Computed properties of CaMnO3 (Cmcm)

CaMnO3 was derived from MgVO3 (Cmc21) by replacing V by Mn, then replacing Mg by Ca.

VASP relaxed the cell in PBEsol, with PBE PAW potentials (O, Ca_sv, Mn_pv), a 520 eV cutoff, Gaussian smearing of 0.02 eV. That geometry also served for the hybrid HSE06 (VASP). A copy was also relaxed with LDA+U (GPAW; U = 3.9 eV on Mn 3d).

Computing times, on virtual CPUs of a shared AMD EPYC server
Method | k-points | One run
PBEsol (VASP) | 5×5×5 | not given
LDA+U (GPAW) | 5×5×5 | 5.5 min on 8 CPUs
r2SCAN (Quantum ESPRESSO) | 5×5×5 | not given
B3LYP (VASP) | 3×3×3 | not given
HSE06 (VASP) | 3×3×3 | not given
PBEsol+DMFT (w2dynamics) | 6×8×8 | not given
One run is the wall time to compute the 10-atom cell from scratch, at fixed geometry with those k-points, plus any analysis of its bands, orbitals and charges, which differs between methods. DMFT's k-points and times are for primitive cells, which can have fewer atoms, and one run covers its bands and all the iterations of its loop.

A machine-learned potential finds that this structure, once disturbed, distorts and gains at least 40 meV per atom. The formation energy's elemental references include antiferromagnetic fcc Mn. The spins were started parallel, and another order may lie lower.

The crystal is orthorhombic (Cmcm). Its primitive cell in extended XYZ format, in Å:
10
Lattice="2.754 -5.4699 0 2.754 5.4699 0 0 0 5.3243" pbc="T T T"
O 2.754 -2.126 2.73
O 2.754 2.126 0.068
O 4.016 0 1.399
O 1.492 0 4.061
O 1.492 0 1.399
O 4.016 0 4.061
Ca 2.754 -4.269 2.73
Ca 2.754 4.269 0.068
Mn 2.754 -0.43 2.73
Mn 2.754 0.43 0.068

Property | PBEsol | HSE06 | LDA+U
Band gap (eV) | 0.51 | 2.81 | 1.14
Formation energy (eV/atom) | −2.206 | n/a | n/a
Spin moment per atom (μB) | 0.60 | 0.60 | 0.60
Volume per atom (Å³) | 16.04 | n/a | 15.66

In PBEsol the valence edge is mainly Mn d and O p; the conduction edge is mainly Mn d. Dynamical mean-field theory (PBEsol+DMFT in w2dynamics; U = 6.8 eV and J = 0.76 eV on Mn d; a static U of 8 eV on O p) describes the paramagnet at 600 K. Such results depend on U and J, and a gap is typically 0.6 eV off. The paramagnet is an insulator, whose states are 61% Mn d just below the gap and 62% just above. It has a gap of about 1.5 eV and unscreened d moments of up to 2.9 μB.

A sample of this composition has been made, with a cell that fits Pnma (Sopracase et al., 2009).

At 0 K, PBEsol finds almost no stiffness against one strain.